Relaxed structures: FeCo2Pt3

Films of FeCo2Pt3 with (110) faces were cut to different thicknesses. Each has the bulk's composition, and bare surfaces. The in-plane lattice was held at the bulk's, and all atoms relaxed.

The (110) surface of FeCo2Pt3 (P4/mmm), 3.8 Å film, spin-polarized, relaxed in PBEsol (VASP):
12
Lattice="11.0651 0 0 0 3.7662 0 0 0 14.8831" pbc="T T F"
Pt 1.786 0 6.507
Pt 5.533 0 6.522
Pt 9.279 0 6.507
Fe 0 1.883 6.531
Co 3.667 1.883 6.71
Co 7.398 1.883 6.71
Co 3.667 0 8.174
Co 7.398 0 8.174
Fe 0 0 8.352
Pt 1.786 1.883 8.376
Pt 5.533 1.883 8.361
Pt 9.279 1.883 8.376

The (110) surface of FeCo2Pt3 (P4/mmm), 5.6 Å film, spin-polarized, relaxed in PBEsol (VASP):
18
Lattice="11.0651 0 0 0 3.7662 0 0 0 16.7662" pbc="T T F"
Pt 1.865 0 6.519
Pt 5.533 0 6.528
Pt 9.2 0 6.519
Fe 0 1.883 6.516
Co 3.7 1.883 6.587
Co 7.365 1.883 6.587
Fe 0 0 8.383
Co 3.692 0 8.383
Co 7.373 0 8.383
Pt 1.855 1.883 8.383
Pt 5.533 1.883 8.383
Pt 9.21 1.883 8.383
Pt 1.865 0 10.247
Pt 5.533 0 10.238
Pt 9.2 0 10.247
Fe 0 1.883 10.25
Co 3.7 1.883 10.179
Co 7.365 1.883 10.179

The (110) surface of FeCo2Pt3 (P4/mmm), 7.5 Å film, spin-polarized, relaxed in PBEsol (VASP):
24
Lattice="11.0651 0 0 0 3.7662 0 0 0 18.6493" pbc="T T F"
Pt 1.861 0 6.519
Pt 5.533 0 6.532
Pt 9.204 0 6.519
Fe 0 1.883 6.544
Co 3.698 1.883 6.626
Co 7.367 1.883 6.626
Fe 0 0 8.343
Co 3.695 0 8.293
Co 7.37 0 8.293
Pt 1.856 1.883 8.385
Pt 5.533 1.883 8.397
Pt 9.209 1.883 8.385
Pt 1.856 0 10.264
Pt 5.533 0 10.253
Pt 9.209 0 10.264
Fe 0 1.883 10.307
Co 3.695 1.883 10.357
Co 7.37 1.883 10.357
Co 3.698 0 12.023
Co 7.367 0 12.023
Fe 0 0 12.105
Pt 1.861 1.883 12.13
Pt 5.533 1.883 12.117
Pt 9.204 1.883 12.13
